Relaxed structures: InBSb2

In InBSb2, every In atom was replaced by Al or Ga. Each began in the structure of InBSb2, and the atoms and the lattice relaxed within its symmetry.

InBSb2 (R3m), unstable to distortion according to a learned potential, relaxed in r2SCAN+D3(BJ) (VASP):
{"group": "R3m", "cell": {"a": 4.116, "c": 21.132}, "sites": [["B", "3a", 0, 0, 0.8763], ["In", "3a", 0, 0, 0.3789], ["Sb", "3a", 0, 0, 0.5111], ["Sb", "3a", 0, 0, 0.9838]]}

AlBSb2 (R3m), relaxed in r2SCAN+D3(BJ) (VASP):
{"group": "R3m", "cell": {"a": 4.01, "c": 20.228}, "sites": [["Al", "3a", 0, 0, 0.6236], ["B", "3a", 0, 0, 0.1238], ["Sb", "3a", 0, 0, 0.0107], ["Sb", "3a", 0, 0, 0.492]]}

GaBSb2 (R3m), relaxed in PBEsol (VASP):
{"group": "R3m", "cell": {"a": 3.995, "c": 19.97}, "sites": [["B", "3a", 0, 0, 0.8757], ["Ga", "3a", 0, 0, 0.3766], ["Sb", "3a", 0, 0, 0.5079], ["Sb", "3a", 0, 0, 0.9898]]}

GaBSb2 (R3m), relaxed in r2SCAN+D3(BJ) (VASP):
{"group": "R3m", "cell": {"a": 3.999, "c": 19.939}, "sites": [["B", "3a", 0, 0, 0.1241], ["Ga", "3a", 0, 0, 0.6237], ["Sb", "3a", 0, 0, 0.0097], ["Sb", "3a", 0, 0, 0.4925]]}

GaBSb2 (R3m), relaxed in LDA (CP2K):
{"group": "R3m", "cell": {"a": 3.963, "c": 19.785}, "sites": [["B", "3a", 0, 0, 0.8759], ["Ga", "3a", 0, 0, 0.3764], ["Sb", "3a", 0, 0, 0.5077], ["Sb", "3a", 0, 0, 0.99]]}

GaBSb2 (R3m), held on the lattice of InBSb2, relaxed in PBEsol (VASP):
{"group": "R3m", "cell": {"a": 4.081, "c": 21.273}, "sites": [["B", "3a", 0, 0, 0.8774], ["Ga", "3a", 0, 0, 0.3761], ["Sb", "3a", 0, 0, 0.5081], ["Sb", "3a", 0, 0, 0.9885]]}

GaBSb2 (R3m), held on the lattice of InBSb2, relaxed in r2SCAN+D3(BJ) (VASP):
{"group": "R3m", "cell": {"a": 4.115, "c": 21.133}, "sites": [["B", "3a", 0, 0, 0.1226], ["Ga", "3a", 0, 0, 0.6246], ["Sb", "3a", 0, 0, 0.0103], ["Sb", "3a", 0, 0, 0.4925]]}

GaBSb2 (R3m), held on the lattice of InBSb2, relaxed in LDA (CP2K):
{"group": "R3m", "cell": {"a": 4.064, "c": 21.023}, "sites": [["B", "3a", 0, 0, 0.8775], ["Ga", "3a", 0, 0, 0.3756], ["Sb", "3a", 0, 0, 0.5078], ["Sb", "3a", 0, 0, 0.9891]]}
